Relaxed structures: PdNiSn

Films of PdNiSn were cut with (001), (010) or (100) faces. Each has the bulk's composition, and bare surfaces. Indices refer to the conventional cell of the ordered crystal (P21/m). The in-plane lattice was held at the bulk's, and all atoms relaxed.

The (001) surface of PdNiSn (P21/m), 12.4 Å film, relaxed in r2SCAN:
12
Lattice="3.9361 0 0 0 3.7642 0 0 0 23.3669" pbc="T T F"
Pd 0.32 0.941 6.593
Sn 2.293 2.823 6.765
Ni 2.315 0.941 8.544
Ni 0.338 2.823 8.508
Sn 0.348 0.941 10.216
Pd 2.297 2.823 10.63
Pd 3.311 0.941 12.737
Sn 1.325 2.823 13.151
Ni 3.294 2.823 14.823
Ni 1.334 0.941 14.859
Sn 3.315 0.941 16.601
Pd 1.352 2.823 16.774

The (001) surface of PdNiSn (P21/m), 12.4 Å film, relaxed in PBEsol:
12
Lattice="3.9125 0 0 0 3.7649 0 0 0 23.3669" pbc="T T F"
Pd 0.39 0.941 6.671
Sn 2.349 2.824 6.814
Ni 2.371 0.941 8.592
Ni 0.405 2.824 8.56
Sn 0.416 0.941 10.268
Pd 2.352 2.824 10.638
Pd 3.223 0.941 12.729
Sn 1.246 2.824 13.099
Ni 1.257 0.941 14.807
Ni 3.204 2.824 14.775
Sn 3.225 0.941 16.553
Pd 1.273 2.824 16.696

The (010) surface of PdNiSn (P21/m), 9.4 Å film, relaxed in r2SCAN:
15
Lattice="6.4013 0.0771 0 -0.6583 3.8809 0 0 0 20.5282" pbc="T T F"
Sn 1.029 2.701 6.407
Pd 4.74 3.237 6.614
Ni 2.945 1.03 6.7
Pd 0.976 0.669 8.383
Sn 4.77 1.285 8.379
Ni 2.725 2.953 8.374
Ni 3.044 1.009 10.264
Sn 1.048 2.672 10.264
Pd 4.799 3.275 10.264
Pd 0.976 0.669 12.146
Sn 4.77 1.285 12.149
Ni 2.725 2.953 12.155
Ni 2.945 1.03 13.828
Pd 4.74 3.237 13.914
Sn 1.029 2.701 14.122

The (010) surface of PdNiSn (P21/m), 9.4 Å film, relaxed in PBEsol:
15
Lattice="6.3214 0 0 -0.6965 3.85 0 0 0 20.5282" pbc="T T F"
Sn 0.96 2.611 6.402
Pd 4.622 3.195 6.602
Ni 2.912 0.978 6.691
Pd 0.977 0.61 8.387
Sn 4.72 1.265 8.381
Ni 2.655 2.895 8.374
Ni 2.999 0.961 10.264
Sn 0.987 2.589 10.264
Pd 4.684 3.229 10.264
Pd 0.977 0.61 12.141
Sn 4.72 1.265 12.147
Ni 2.655 2.895 12.155
Ni 2.912 0.978 13.837
Pd 4.622 3.195 13.927
Sn 0.96 2.611 14.126

The (100) surface of PdNiSn (P21/m), 7.7 Å film, relaxed in r2SCAN:
12
Lattice="3.7642 0 0 0 6.4013 0 0 0 19.3908" pbc="T T F"
Sn 2.823 0.892 6.498
Ni 0.941 2.545 6.985
Pd 2.823 4.591 7.184
Pd 0.941 0.205 8.358
Ni 2.823 2.257 8.752
Sn 0.941 4.023 9.013
Sn 2.823 0.262 10.378
Ni 0.941 2.029 10.639
Pd 2.823 4.081 11.033
Pd 0.941 6.096 12.207
Ni 2.823 1.741 12.406
Sn 0.941 3.394 12.893

The (100) surface of PdNiSn (P21/m), 7.7 Å film, relaxed in PBEsol:
12
Lattice="3.7649 0 0 0 6.3214 0 0 0 19.3908" pbc="T T F"
Sn 2.824 0.933 6.496
Ni 0.941 2.58 7.006
Pd 2.824 4.574 7.231
Pd 0.941 0.241 8.332
Ni 2.824 2.254 8.763
Sn 0.941 4.008 9.061
Sn 2.824 0.224 10.33
Ni 0.941 1.978 10.628
Pd 2.824 3.991 11.059
Pd 0.941 5.979 12.16
Ni 2.824 1.653 12.384
Sn 0.941 3.299 12.895
